Relaxed structures: LaTlI

One point defect at a time was put into a sheet of LaTlI: La vacancy; I-on-Tl antisite. The perfect cell has 24 atoms. Its lattice was held, and the atoms relaxed.

A neutral La vacancy in a sheet of LaTlI, 24-atom cell, spin-polarized, relaxed in r2SCAN:
23
Lattice="-9.4778 0 0 4.7389 -8.208 0 0 0 21.248" pbc="T T F"
I 0 -5.472 6.455
I -4.739 -5.408 6.541
I -7.053 -1.4 6.541
I -2.425 -1.4 6.541
La -7.063 -4.078 8.288
La -2.415 -4.078 8.288
La -4.739 -0.053 8.288
Tl -2.483 -6.906 10.024
Tl 2.483 -6.906 10.024
Tl 0 -2.605 10.024
Tl -4.739 -2.736 10.133
Tl 0 -5.472 11.008
Tl -4.739 -5.455 11.212
Tl -7.094 -1.376 11.212
Tl -2.384 -1.376 11.212
La 0 0 12.83
La -7.103 -4.101 12.901
La -2.375 -4.101 12.901
La -4.739 -0.006 12.901
I -2.361 -6.835 14.801
I 2.361 -6.835 14.801
I -4.739 -2.736 14.797
I 0 -2.746 14.801

A neutral La vacancy in a sheet of LaTlI, 24-atom cell, spin-polarized, relaxed in PBEsol:
23
Lattice="-9.4035 0 0 4.7017 -8.1437 0 0 0 21.248" pbc="T T F"
I 0 -5.429 6.563
I -4.702 -5.373 6.66
I -7.004 -1.385 6.66
I -2.4 -1.385 6.66
La -7.014 -4.049 8.346
La -2.39 -4.049 8.346
La -4.702 -0.045 8.346
Tl -2.474 -6.857 10.035
Tl 2.474 -6.857 10.035
Tl 0 -2.573 10.035
Tl -4.702 -2.715 10.135
Tl 0 -5.429 10.971
Tl -4.702 -5.405 11.206
Tl -7.032 -1.369 11.206
Tl -2.372 -1.369 11.206
La 0 0 12.787
La 0 -8.133 12.856
La -2.342 -4.077 12.856
La 2.342 -4.077 12.856
I -2.348 -6.785 14.699
I 2.348 -6.785 14.699
I -4.702 -2.715 14.664
I 0 -2.718 14.699

A neutral I-on-Tl antisite in a sheet of LaTlI, 24-atom cell, relaxed in r2SCAN:
24
Lattice="-9.4778 0 0 4.7389 -8.208 0 0 0 21.248" pbc="T T F"
I -4.739 -5.472 6.229
I 0 -5.665 6.436
I -6.941 -1.271 6.436
I -2.537 -1.271 6.436
La -4.739 -7.931 8.396
La -6.869 -4.242 8.396
La -2.609 -4.242 8.396
La -4.739 0 8.409
I 0 -2.736 8.684
Tl -2.3 -6.88 10.252
Tl 2.3 -6.88 10.252
Tl -4.739 -2.655 10.252
Tl -4.739 -5.472 11.204
Tl 0 -5.233 11.231
Tl -7.315 -1.488 11.231
Tl -2.162 -1.488 11.231
La -4.739 0 12.872
La -4.739 -8.143 13.012
La -7.052 -4.137 13.012
La -2.426 -4.137 13.012
I -2.304 -6.878 14.909
I 2.304 -6.878 14.909
I -4.739 -2.66 14.909
I 0 -2.736 14.872

A neutral I-on-Tl antisite in a sheet of LaTlI, 24-atom cell, relaxed in PBEsol:
24
Lattice="-9.4035 0 0 4.7017 -8.1437 0 0 0 21.248" pbc="T T F"
I -4.702 -5.429 6.331
I 0 -5.625 6.553
I -6.883 -1.259 6.553
I -2.521 -1.259 6.553
La -4.702 -7.869 8.45
La -6.815 -4.209 8.45
La -2.588 -4.209 8.45
La -4.702 0 8.464
I 0 -2.715 8.649
Tl -2.276 -6.83 10.284
Tl 2.276 -6.83 10.284
Tl -4.702 -2.628 10.284
Tl -4.702 -5.429 11.189
Tl 0 -5.128 11.201
Tl -7.313 -1.508 11.201
Tl -2.09 -1.508 11.201
La -4.702 0 12.775
La -4.702 -8.066 12.983
La -6.986 -4.111 12.983
La -2.418 -4.111 12.983
I -2.255 -6.842 14.798
I 2.255 -6.842 14.798
I 0 -2.715 14.761
I -4.702 -2.603 14.798
